Ti2MoC3 (Pnma)

The starting structure is a calculated one from the Alexandria database (agm005641670).

How was it computed?
r2SCAN: meta-GGA DFT (our DFT code), gave the structure
HSE06: hybrid DFT (our DFT code), at the r2SCAN geometry
PBEsol: plane-wave DFT (our DFT code), relaxed for itself
PET-OMat-S: machine-learned potential, relaxed for itself

Computing times, on virtual CPUs of a shared AMD EPYC server
Method | k-points | One run
r2SCAN (our DFT code) | 5×8×4 | 2.3 min on 1 CPU
r2SCAN (GPAW) | 5×8×4 | not given
PBEsol (our DFT code) | 5×8×4 | 97 s on 1 CPU
HSE06 (our DFT code) | 5×8×4 | 1.7 min on 8 CPUs
HSEsol (our DFT code) | 5×8×4 | 81 s on 8 CPUs
PET-OMat-S | n/a | under 1 s on 1 CPU
One run is the wall time to compute the 24-atom cell from scratch, at fixed geometry with those k-points, plus any analysis of its bands, orbitals and charges, which differs between methods.

The formation energy's elemental references include diamond-cubic C. HSE06 tends to make a metal's bands too wide and its moments too large, so a GGA is often nearer to measurement. The density of states is a broadened average over interpolated bands, and can be 20% or more from the value at the Fermi level itself.

Where are the atoms?
The crystal is orthorhombic, Pnma (No. 62), with a = 6.126 Å, b = 4.331 Å, c = 9.180 Å. Its sites are C 4c (0.127, 3/4, 0.084), 4c (0.124, 3/4, 0.416), 4c (0.376, 1/4, 0.250); Ti 4c (0.121, 1/4, 0.751), 4c (0.126, 1/4, 0.419); Mo 4c (0.131, 1/4, 0.093).

What does the calculation predict?
Property | Method and value
Formation energy (eV/atom) | r2SCAN gives −0.746, PBEsol gives −0.679, PET-OMat-S gives −0.632
Volume per atom (Å³) | r2SCAN gives 10.15, PBEsol gives 9.92, PET-OMat-S gives 10.22
Bulk modulus (GPa) | PBEsol gives 300, PET-OMat-S gives 272
Density of states within 0.4 eV of E_F (states/eV per atom) | r2SCAN gives 0.33, HSE06 gives 0.26, PBEsol gives 0.35
Shear modulus (GPa) | PBEsol gives 212, PET-OMat-S gives 182
Debye temperature from elasticity (K) | PBEsol gives 885, PET-OMat-S gives 825
Highest phonon at Γ (cm⁻¹) | PBEsol gives 694, PET-OMat-S gives 664

It has no band gap in r2SCAN, and the states at the Fermi level are mainly Ti d and Mo d. It has none in HSE06 or HSEsol either.

What is known of its stability?
At 0 K, PBEsol finds no imaginary vibration at the zone centre.